Relaxed structures: SnGe2

In SnGe2, one Ge atom in 16 (next to 4 Ge) was replaced by B or In. All runs used one cell of 24 atoms, in which the atoms and the lattice relaxed.

B substituting for Ge (next to 4 Ge) in SnGe2 (P3m1), 1 in 16, relaxed in PBEsol:
{"group": "P3m1", "cell": {"a": 8.31, "c": 10.284}, "sites": [["B", "1a", 0, 0, 0.4186], ["Ge", "1a", 0, 0, 0.6227], ["Ge", "1b", "1/3", "2/3", 0.01], ["Ge", "1c", "2/3", "1/3", 0.3479], ["Ge", "3d", 0.0003, 0.5002, 0.6519], ["Ge", "3d", 0.0044, 0.5022, 0.4134], ["Ge", "3d", 0.1482, 0.2963, 0.3556], ["Ge", "3d", 0.3299, 0.1649, 0.9942], ["Sn", "1b", "1/3", "2/3", 0.7527], ["Sn", "1c", "2/3", "1/3", 0.088], ["Sn", "3d", 0.1638, 0.3276, 0.0985], ["Sn", "3d", 0.324, 0.162, 0.7398]]}

In substituting for Ge (next to 4 Ge) in SnGe2 (P3m1), 1 in 16, relaxed in PBEsol:
{"group": "P3m1", "cell": {"a": 8.499, "c": 10.394}, "sites": [["Ge", "1a", 0, 0, 0.665], ["Ge", "1b", "1/3", "2/3", 0.9904], ["Ge", "1c", "2/3", "1/3", 0.3493], ["Ge", "3d", 0.0041, 0.502, 0.4135], ["Ge", "3d", 0.1711, 0.3422, 0.344], ["Ge", "3d", 0.3349, 0.1675, 0.003], ["Ge", "3d", 0.501, 0.002, 0.6523], ["In", "1a", 0, 0, 0.4141], ["Sn", "1b", "1/3", "2/3", 0.7378], ["Sn", "1c", "2/3", "1/3", 0.0943], ["Sn", "3d", 0.1693, 0.3385, 0.0887], ["Sn", "3d", 0.3344, 0.1672, 0.7482]]}
